Relaxed structures: Ca2Ir3Pb

Superlattices of Ca2Ir3Pb and Ca2Co3Pb were built with (0001) interfaces. Each has n planes of Ir and then n of Co, and n was varied. Indices refer to the conventional cell of the ordered crystal (R-3m). On the cubic axes of the simpler crystal in which Pb and Ir aren't told apart, (0001) is of the type {111}. Each stands free: its atoms and lattice relaxed, so the two kinds of layer share one in-plane lattice. The two pure crystals are given unstrained, in the same structure.

Ca2Ir3Pb (R-3m), relaxed in PBEsol (VASP):
{"group": "R-3m", "cell": {"a": 5.507, "c": 13.302}, "sites": [["Ca", "6c", 0, 0, 0.3805], ["Ir", "9d", 0, 0.5, 0.5], ["Pb", "3a", 0, 0, 0]]}

Ca4Co3Ir3Pb2 (R-3m), 2 + 2 superlattice, spin-polarized, unstable to distortion according to a learned potential, relaxed in PBEsol (VASP):
{"group": "R-3m", "cell": {"a": 5.467, "c": 52.5}, "sites": [["Ca", "6c", 0, 0, 0.0969], ["Ca", "6c", 0, 0, 0.1557], ["Ca", "6c", 0, 0, 0.3465], ["Ca", "6c", 0, 0, 0.4085], ["Co", "18h", 0.0423, 0.5212, 0.6238], ["Ir", "18h", 0.0068, 0.5034, 0.8752], ["Pb", "3a", 0, 0, 0], ["Pb", "3b", 0, 0, 0.5], ["Pb", "6c", 0, 0, 0.254]]}
